Tetragonal FeIr6Au from first principles

FeIr6Au was modelled from FeIr6Pt (P4/mmm; itself made from Ni3Fe by substitution) by replacing Pt by Au.

We optimised the atoms and lattice with plane-wave PBE in VASP, keeping the symmetry. We then ran SCAN (VASP) on the result. For comparison we relaxed it with the machine-learned potential MACE-MPA-0.

Computing times, on virtual CPUs of a shared server
Method | k-points | One run
PBE (VASP) | 10×10×5 | 1.6 min on 6 CPUs
SCAN (VASP) | 10×10×5 | 8 min on 12 CPUs
MACE-MPA-0 | n/a | under 1 s on 1 CPU
One run is the wall time to compute the 8-atom cell from scratch, at fixed geometry with those k-points, plus any analysis of its bands, orbitals and charges, which differs between methods.

The density of states is a broadened average over interpolated bands, and can be 20% or more from the value at the Fermi level itself. Bulk FeIr6Au was computed with parallel spins. At its relaxed geometry under PBE, one antiparallel start ends about 75 meV per magnetic atom higher, and no other order was tried.

The crystal is tetragonal (P4/mmm). Its primitive cell in extended XYZ format, in Å:
8
Lattice="3.878 0 0 0 3.878 0 0 0 7.7718" pbc="T T T"
Fe 0 0 0
Ir 1.939 1.939 0
Ir 1.939 0 1.844
Ir 0 1.939 1.844
Ir 1.939 1.939 3.886
Ir 1.939 0 5.928
Ir 0 1.939 5.928
Au 0 0 3.886

Property | Method and value
Formation energy (eV/atom) | PBE gives 0.168, MACE-MPA-0 gives 0.174
Spin moment per atom (μB) | PBE gives 0.38, SCAN gives 0.46
Volume per atom (Å³) | PBE gives 14.61, MACE-MPA-0 gives 14.57
Bulk modulus (GPa) | MACE-MPA-0 gives 305
Density of states at E_F (states/eV per atom) | PBE gives 1.30, SCAN gives 1.09

It has no band gap in PBE, and the states at the Fermi level are mainly Ir d.

At 0 K, MACE-MPA-0 finds no imaginary vibration in a supercell of 32 atoms. In PBE it is unstable against its elements.